Relaxed structures: Hf3Rh4In

In Hf3Rh4In, a fraction x of the Hf atoms was replaced by Ti. Every composition used one cell of 16 atoms with 6 of these sites, and the atoms and the lattice relaxed.

Hf5TiRh8In2 (P2/m), relaxed in PBEsol:
{"group": "P2/m", "cell": {"a": 7.869, "b": 4.501, "c": 7.968, "beta": 110.25}, "sites": [["Hf", "1e", 0.5, 0.5, 0], ["Hf", "2m", 0.2429, 0, 0.74], ["Hf", "2n", 0.253, 0.5, 0.2578], ["In", "1f", 0, 0.5, 0.5], ["In", "1g", 0.5, 0, 0.5], ["Rh", "2m", 0.115, 0, 0.338], ["Rh", "2m", 0.366, 0, 0.1087], ["Rh", "2n", 0.1248, 0.5, 0.8918], ["Rh", "2n", 0.3799, 0.5, 0.65], ["Ti", "1a", 0, 0, 0]]}

HfTi2Rh4In (C2/m), relaxed in r2SCAN (doubtful: the cells may differ in a second way, such as a distortion that only some of them made, so their differences needn't come from the stated change):
{"group": "C2/m", "cell": {"a": 8.116, "b": 4.275, "c": 8.157, "beta": 116.76}, "sites": [["Hf", "2a", 0, 0, 0], ["In", "2d", 0, 0.5, 0.5], ["Rh", "4i", 0.1229, 0, 0.3642], ["Rh", "4i", 0.1254, 0.5, 0.8833], ["Ti", "4i", 0.2397, 0, 0.7398]]}

HfTi2Rh4In (C2/m), relaxed in PBEsol (doubtful: the cells may differ in a second way, such as a distortion that only some of them made, so their differences needn't come from the stated change):
{"group": "C2/m", "cell": {"a": 8.085, "b": 4.238, "c": 8.127, "beta": 117.06}, "sites": [["Hf", "2a", 0, 0, 0], ["In", "2d", 0, 0.5, 0.5], ["Rh", "4i", 0.123, 0, 0.3659], ["Rh", "4i", 0.1252, 0.5, 0.8819], ["Ti", "4i", 0.2406, 0, 0.7407]]}

HfTi5Rh8In2 (P2/m), relaxed in PBEsol (doubtful: the cells may differ in a second way, such as a distortion that only some of them made, so their differences needn't come from the stated change):
{"group": "P2/m", "cell": {"a": 8.03, "b": 4.207, "c": 8.074, "beta": 116.96}, "sites": [["Hf", "1e", 0.5, 0.5, 0], ["In", "1f", 0, 0.5, 0.5], ["In", "1g", 0.5, 0, 0.5], ["Rh", "2m", 0.1204, 0, 0.3563], ["Rh", "2m", 0.3637, 0, 0.1178], ["Rh", "2n", 0.1176, 0.5, 0.8902], ["Rh", "2n", 0.3776, 0.5, 0.6339], ["Ti", "1a", 0, 0, 0], ["Ti", "2m", 0.241, 0, 0.7448], ["Ti", "2n", 0.2547, 0.5, 0.2562]]}

Ti3Rh4In (C2/m), relaxed in r2SCAN:
{"group": "C2/m", "cell": {"a": 7.564, "b": 4.367, "c": 7.864, "beta": 108.67}, "sites": [["In", "2d", 0, 0.5, 0.5], ["Rh", "4i", 0.1094, 0, 0.3283], ["Rh", "4i", 0.1314, 0.5, 0.8943], ["Ti", "2a", 0, 0, 0], ["Ti", "4i", 0.2481, 0, 0.7442]]}

Ti3Rh4In (C2/m), relaxed in PBEsol:
{"group": "C2/m", "cell": {"a": 7.522, "b": 4.343, "c": 7.807, "beta": 108.71}, "sites": [["In", "2d", 0, 0.5, 0.5], ["Rh", "4i", 0.1099, 0, 0.3298], ["Rh", "4i", 0.1314, 0.5, 0.8941], ["Ti", "2a", 0, 0, 0], ["Ti", "4i", 0.2479, 0, 0.7436]]}
